Relaxed structures: SrSiO3

In SrSiO3, one Sr atom in 8 was replaced by Rb, In or Hf. All runs used one cell of 40 atoms, in which the atoms and the lattice relaxed.

Rb substituting for Sr in SrSiO3 (Pm-3m), 1 in 8, relaxed in r2SCAN:
{"group": "Pm-3m", "cell": {"a": 7.334}, "sites": [["O", "12i", 0, 0.2552, 0.2552], ["O", "12j", 0.2508, 0.2508, 0.5], ["Rb", "1a", 0, 0, 0], ["Si", "8g", 0.2491, 0.2491, 0.2491], ["Sr", "1b", 0.5, 0.5, 0.5], ["Sr", "3c", 0, 0.5, 0.5], ["Sr", "3d", 0, 0, 0.5]]}

Rb substituting for Sr in SrSiO3 (Pm-3m), 1 in 8, relaxed in PBEsol:
{"group": "Pm-3m", "cell": {"a": 7.321}, "sites": [["O", "12i", 0, 0.2553, 0.2553], ["O", "12j", 0.2509, 0.2509, 0.5], ["Rb", "1a", 0, 0, 0], ["Si", "8g", 0.2491, 0.2491, 0.2491], ["Sr", "1b", 0.5, 0.5, 0.5], ["Sr", "3c", 0, 0.5, 0.5], ["Sr", "3d", 0, 0, 0.5]]}

In substituting for Sr in SrSiO3 (Pm-3m), 1 in 8, spin-polarized, relaxed in r2SCAN:
{"group": "Pm-3m", "cell": {"a": 7.31}, "sites": [["In", "1a", 0, 0, 0], ["O", "12i", 0, 0.2499, 0.2499], ["O", "12j", 0.2498, 0.2498, 0.5], ["Si", "8g", 0.2496, 0.2496, 0.2496], ["Sr", "1b", 0.5, 0.5, 0.5], ["Sr", "3c", 0, 0.5, 0.5], ["Sr", "3d", 0, 0, 0.5]]}

In substituting for Sr in SrSiO3 (Pm-3m), 1 in 8, spin-polarized, relaxed in PBEsol:
{"group": "Pm-3m", "cell": {"a": 7.3}, "sites": [["In", "1a", 0, 0, 0], ["O", "12i", 0, 0.2501, 0.2501], ["O", "12j", 0.2499, 0.2499, 0.5], ["Si", "8g", 0.2497, 0.2497, 0.2497], ["Sr", "1b", 0.5, 0.5, 0.5], ["Sr", "3c", 0, 0.5, 0.5], ["Sr", "3d", 0, 0, 0.5]]}

Hf substituting for Sr in SrSiO3 (Pm-3m), 1 in 8, spin-polarized, relaxed in r2SCAN:
{"group": "P4mm", "cell": {"a": 7.019, "c": 9.11}, "sites": [["Hf", "1a", 0, 0, 0.921], ["O", "4d", 0.2007, 0.2007, 0.0306], ["O", "4d", 0.2616, 0.2616, 0.5498], ["O", "4e", 0, 0.2431, 0.7717], ["O", "4e", 0, 0.2496, 0.2779], ["O", "4f", 0.2453, 0.5, 0.2143], ["O", "4f", 0.2493, 0.5, 0.7839], ["Si", "4d", 0.2341, 0.2341, 0.2102], ["Si", "4d", 0.2612, 0.2612, 0.7289], ["Sr", "1a", 0, 0, 0.4846], ["Sr", "1b", 0.5, 0.5, 0.0013], ["Sr", "1b", 0.5, 0.5, 0.4216], ["Sr", "2c", 0, 0.5, 0.4636], ["Sr", "2c", 0, 0.5, 0.9821]]}

Hf substituting for Sr in SrSiO3 (Pm-3m), 1 in 8, spin-polarized, relaxed in PBEsol:
{"group": "P4mm", "cell": {"a": 7.036, "c": 8.971}, "sites": [["Hf", "1a", 0, 0, 0.9203], ["O", "4d", 0.2005, 0.2005, 0.0283], ["O", "4d", 0.263, 0.263, 0.5456], ["O", "4e", 0, 0.2429, 0.7694], ["O", "4e", 0, 0.2495, 0.2801], ["O", "4f", 0.2454, 0.5, 0.2159], ["O", "4f", 0.2491, 0.5, 0.7852], ["Si", "4d", 0.2342, 0.2342, 0.2116], ["Si", "4d", 0.2613, 0.2613, 0.7288], ["Sr", "1a", 0, 0, 0.4871], ["Sr", "1b", 0.5, 0.5, 0.0015], ["Sr", "1b", 0.5, 0.5, 0.4234], ["Sr", "2c", 0, 0.5, 0.4656], ["Sr", "2c", 0, 0.5, 0.9824]]}
